Relaxed structures: GaScO3

In GaScO3, every Sc atom was replaced by In or Lu. Each began in the structure of GaScO3, and the atoms and the lattice relaxed within its symmetry.

GaLuO3 (R3), held on the lattice of GaScO3, relaxed in PBEsol (doubtful):
{"group": "R3", "cell": {"a": 5.239, "c": 13.899}, "sites": [["Ga", "3a", 0, 0, 0.4994], ["Ga", "3a", 0, 0, 0.6984], ["Lu", "3a", 0, 0, 0.0117], ["Lu", "3a", 0, 0, 0.2838], ["O", "9b", 0.0191, 0.3046, 0.4131], ["O", "9b", 0.0299, 0.6253, 0.2558]]}
